Relaxed structures: Pb2TiSnO6

In Pb2TiSnO6, every Sn atom was replaced by Si, Zr or Hf. Each began in the structure of Pb2TiSnO6, and the atoms and the lattice relaxed within its symmetry.

Pb2TiSnO6 (P4mm), relaxed in r2SCAN (our DFT code):
{"group": "P4mm", "cell": {"a": 4.0, "c": 8.187}, "sites": [["O", "1b", 0.5, 0.5, 0.0225], ["O", "1b", 0.5, 0.5, 0.5036], ["O", "2c", 0, 0.5, 0.2588], ["O", "2c", 0, 0.5, 0.7384], ["Pb", "1a", 0, 0, 0.0672], ["Pb", "1a", 0, 0, 0.5423], ["Sn", "1b", 0.5, 0.5, 0.7787], ["Ti", "1b", 0.5, 0.5, 0.2816]]}

Pb2TiSnO6 (P4mm), relaxed in PBEsol+U (VASP):
{"group": "P4mm", "cell": {"a": 4.006, "c": 8.14}, "sites": [["O", "1b", 0.5, 0.5, 0.0242], ["O", "1b", 0.5, 0.5, 0.5072], ["O", "2c", 0, 0.5, 0.2578], ["O", "2c", 0, 0.5, 0.7373], ["Pb", "1a", 0, 0, 0.0675], ["Pb", "1a", 0, 0, 0.5437], ["Sn", "1b", 0.5, 0.5, 0.7776], ["Ti", "1b", 0.5, 0.5, 0.2796]]}

Pb2TiSnO6 (P4mm), relaxed in mBEEF (VASP):
{"group": "P4mm", "cell": {"a": 4.027, "c": 8.134}, "sites": [["O", "1b", 0.5, 0.5, 0.0228], ["O", "1b", 0.5, 0.5, 0.5031], ["O", "2c", 0, 0.5, 0.2595], ["O", "2c", 0, 0.5, 0.7395], ["Pb", "1a", 0, 0, 0.0685], ["Pb", "1a", 0, 0, 0.5433], ["Sn", "1b", 0.5, 0.5, 0.7755], ["Ti", "1b", 0.5, 0.5, 0.2792]]}

Pb2TiSiO6 (P4/mmm), unstable to distortion according to a learned potential, relaxed in PBEsol+U (VASP):
{"group": "P4/mmm", "cell": {"a": 3.861, "c": 7.515}, "sites": [["O", "2e", 0, 0.5, 0.5], ["O", "2f", 0, 0.5, 0], ["O", "2h", 0.5, 0.5, 0.2696], ["Pb", "2g", 0, 0, 0.2619], ["Si", "1d", 0.5, 0.5, 0.5], ["Ti", "1c", 0.5, 0.5, 0]]}

Pb2TiSiO6 (P4/mmm), unstable to distortion according to a learned potential, relaxed in mBEEF (VASP):
{"group": "P4/mmm", "cell": {"a": 3.87, "c": 7.538}, "sites": [["O", "2e", 0, 0.5, 0.5], ["O", "2f", 0, 0.5, 0], ["O", "2h", 0.5, 0.5, 0.2707], ["Pb", "2g", 0, 0, 0.2623], ["Si", "1d", 0.5, 0.5, 0.5], ["Ti", "1c", 0.5, 0.5, 0]]}

Pb2TiZrO6 (P4mm), relaxed in r2SCAN (our DFT code) (doubtful):
{"group": "P4mm", "cell": {"a": 3.999, "c": 8.562}, "sites": [["O", "1b", 0.5, 0.5, 0.0197], ["O", "1b", 0.5, 0.5, 0.4913], ["O", "2c", 0, 0.5, 0.2537], ["O", "2c", 0, 0.5, 0.7322], ["Pb", "1a", 0, 0, 0.0803], ["Pb", "1a", 0, 0, 0.5501], ["Ti", "1b", 0.5, 0.5, 0.2859], ["Zr", "1b", 0.5, 0.5, 0.7913]]}

Pb2TiZrO6 (P4mm), relaxed in PBEsol+U (VASP):
{"group": "P4mm", "cell": {"a": 4.011, "c": 8.338}, "sites": [["O", "1b", 0.5, 0.5, 0.0236], ["O", "1b", 0.5, 0.5, 0.4997], ["O", "2c", 0, 0.5, 0.2541], ["O", "2c", 0, 0.5, 0.7342], ["Pb", "1a", 0, 0, 0.0755], ["Pb", "1a", 0, 0, 0.5473], ["Ti", "1b", 0.5, 0.5, 0.2817], ["Zr", "1b", 0.5, 0.5, 0.7858]]}

Pb2TiZrO6 (P4mm), relaxed in mBEEF (VASP) (doubtful: it relaxed to a cell whose proportions differ from the given one's by over 8%):
{"group": "P4mm", "cell": {"a": 3.937, "c": 9.265}, "sites": [["O", "1b", 0.5, 0.5, 0.0067], ["O", "1b", 0.5, 0.5, 0.4771], ["O", "2c", 0, 0.5, 0.2491], ["O", "2c", 0, 0.5, 0.7316], ["Pb", "1a", 0, 0, 0.0891], ["Pb", "1a", 0, 0, 0.5641], ["Ti", "1b", 0.5, 0.5, 0.291], ["Zr", "1b", 0.5, 0.5, 0.8009]]}

Pb2TiHfO6 (P4mm), unstable to distortion according to a learned potential, relaxed in r2SCAN (our DFT code) (doubtful):
{"group": "P4mm", "cell": {"a": 4.003, "c": 8.412}, "sites": [["Hf", "1b", 0.5, 0.5, 0.7872], ["O", "1b", 0.5, 0.5, 0.0195], ["O", "1b", 0.5, 0.5, 0.4952], ["O", "2c", 0, 0.5, 0.2548], ["O", "2c", 0, 0.5, 0.7354], ["Pb", "1a", 0, 0, 0.0757], ["Pb", "1a", 0, 0, 0.5479], ["Ti", "1b", 0.5, 0.5, 0.2844]]}

Pb2TiHfO6 (P4mm), unstable to distortion according to a learned potential, relaxed in PBEsol (our DFT code):
{"group": "P4mm", "cell": {"a": 3.993, "c": 8.323}, "sites": [["Hf", "1b", 0.5, 0.5, 0.7857], ["O", "1b", 0.5, 0.5, 0.0216], ["O", "1b", 0.5, 0.5, 0.4977], ["O", "2c", 0, 0.5, 0.2562], ["O", "2c", 0, 0.5, 0.7353], ["Pb", "1a", 0, 0, 0.0738], ["Pb", "1a", 0, 0, 0.5449], ["Ti", "1b", 0.5, 0.5, 0.2837]]}

Pb2TiHfO6 (P4mm), unstable to distortion according to a learned potential, relaxed in PBEsol+U (VASP):
{"group": "P4mm", "cell": {"a": 4.011, "c": 8.206}, "sites": [["Hf", "1b", 0.5, 0.5, 0.7812], ["O", "1b", 0.5, 0.5, 0.0222], ["O", "1b", 0.5, 0.5, 0.5035], ["O", "2c", 0, 0.5, 0.255], ["O", "2c", 0, 0.5, 0.739], ["Pb", "1a", 0, 0, 0.0698], ["Pb", "1a", 0, 0, 0.5459], ["Ti", "1b", 0.5, 0.5, 0.2796]]}

Pb2TiHfO6 (P4mm), unstable to distortion according to a learned potential, relaxed in mBEEF (VASP) (doubtful: it relaxed to a cell whose proportions differ from the given one's by over 8%):
{"group": "P4mm", "cell": {"a": 3.922, "c": 9.151}, "sites": [["Hf", "1b", 0.5, 0.5, 0.798], ["O", "1b", 0.5, 0.5, 0.0047], ["O", "1b", 0.5, 0.5, 0.4808], ["O", "2c", 0, 0.5, 0.2497], ["O", "2c", 0, 0.5, 0.7343], ["Pb", "1a", 0, 0, 0.0848], ["Pb", "1a", 0, 0, 0.5625], ["Ti", "1b", 0.5, 0.5, 0.2914]]}
